Relaxed structures: WAl2

Hydrostatic pressure was applied to WAl2. The atoms and the lattice relaxed at each pressure.

WAl2 (P6422), unstable to distortion according to a learned potential, relaxed in r2SCAN (VASP):
{"group": "P6_422", "cell": {"a": 4.832, "c": 6.753}, "sites": [["Al", "6i", 0.1684, 0.3367, 0], ["W", "3c", 0, 0.5, "1/3"]]}

WAl2 (P6422), unstable to distortion according to a learned potential, relaxed in PBEsol (VASP):
{"group": "P6_422", "cell": {"a": 4.826, "c": 6.753}, "sites": [["Al", "6i", 0.1688, 0.3376, 0], ["W", "3c", 0, 0.5, "1/3"]]}

WAl2 (P6422), unstable to distortion according to a learned potential, relaxed in SG4 (VASP):
{"group": "P6_422", "cell": {"a": 4.826, "c": 6.751}, "sites": [["Al", "6i", 0.1685, 0.3371, 0], ["W", "3c", 0, 0.5, "1/3"]]}

WAl2 (P6422), unstable to distortion according to a learned potential, relaxed in WC (Quantum ESPRESSO):
{"group": "P6_422", "cell": {"a": 4.84, "c": 6.769}, "sites": [["Al", "6i", 0.1686, 0.3372, 0], ["W", "3c", 0, 0.5, "1/3"]]}

WAl2 (P6422), unstable to distortion according to a learned potential, relaxed in LAK (VASP):
{"group": "P6_422", "cell": {"a": 4.865, "c": 6.778}, "sites": [["Al", "6i", 0.1672, 0.3344, 0], ["W", "3c", 0, 0.5, "1/3"]]}

WAl2 (P6422), at 2 GPa, relaxed in r2SCAN (VASP):
{"group": "P6_422", "cell": {"a": 4.812, "c": 6.733}, "sites": [["Al", "6i", 0.1682, 0.3365, 0], ["W", "3c", 0, 0.5, "1/3"]]}

WAl2 (P6422), at 2 GPa, relaxed in PBEsol (VASP):
{"group": "P6_422", "cell": {"a": 4.805, "c": 6.732}, "sites": [["Al", "6i", 0.1686, 0.3373, 0], ["W", "3c", 0, 0.5, "1/3"]]}

WAl2 (P6422), at 2 GPa, relaxed in SG4 (VASP):
{"group": "P6_422", "cell": {"a": 4.806, "c": 6.73}, "sites": [["Al", "6i", 0.1684, 0.3368, 0], ["W", "3c", 0, 0.5, "1/3"]]}

WAl2 (P6422), at 2 GPa, relaxed in LAK (VASP):
{"group": "P6_422", "cell": {"a": 4.844, "c": 6.757}, "sites": [["Al", "6i", 0.1671, 0.3342, 0], ["W", "3c", 0, 0.5, "1/3"]]}

WAl2 (P6422), at 4 GPa, relaxed in r2SCAN (VASP):
{"group": "P6_422", "cell": {"a": 4.792, "c": 6.714}, "sites": [["Al", "6i", 0.1681, 0.3363, 0], ["W", "3c", 0, 0.5, "1/3"]]}

WAl2 (P6422), at 4 GPa, relaxed in PBEsol (VASP):
{"group": "P6_422", "cell": {"a": 4.785, "c": 6.712}, "sites": [["Al", "6i", 0.1685, 0.337, 0], ["W", "3c", 0, 0.5, "1/3"]]}

WAl2 (P6422), at 4 GPa, relaxed in SG4 (VASP):
{"group": "P6_422", "cell": {"a": 4.786, "c": 6.711}, "sites": [["Al", "6i", 0.1683, 0.3366, 0], ["W", "3c", 0, 0.5, "1/3"]]}

WAl2 (P6422), at 4 GPa, relaxed in LAK (VASP):
{"group": "P6_422", "cell": {"a": 4.824, "c": 6.738}, "sites": [["Al", "6i", 0.167, 0.3341, 0], ["W", "3c", 0, 0.5, "1/3"]]}

WAl2 (P6422), at 6 GPa, relaxed in r2SCAN (VASP):
{"group": "P6_422", "cell": {"a": 4.774, "c": 6.696}, "sites": [["Al", "6i", 0.168, 0.336, 0], ["W", "3c", 0, 0.5, "1/3"]]}

WAl2 (P6422), at 6 GPa, relaxed in PBEsol (VASP):
{"group": "P6_422", "cell": {"a": 4.766, "c": 6.693}, "sites": [["Al", "6i", 0.1684, 0.3367, 0], ["W", "3c", 0, 0.5, "1/3"]]}

WAl2 (P6422), at 6 GPa, relaxed in SG4 (VASP):
{"group": "P6_422", "cell": {"a": 4.767, "c": 6.692}, "sites": [["Al", "6i", 0.1682, 0.3363, 0], ["W", "3c", 0, 0.5, "1/3"]]}

WAl2 (P6422), at 6 GPa, relaxed in WC (Quantum ESPRESSO):
{"group": "P6_422", "cell": {"a": 4.78, "c": 6.708}, "sites": [["Al", "6i", 0.1682, 0.3364, 0], ["W", "3c", 0, 0.5, "1/3"]]}

WAl2 (P6422), at 6 GPa, relaxed in LAK (VASP):
{"group": "P6_422", "cell": {"a": 4.805, "c": 6.719}, "sites": [["Al", "6i", 0.167, 0.3339, 0], ["W", "3c", 0, 0.5, "1/3"]]}
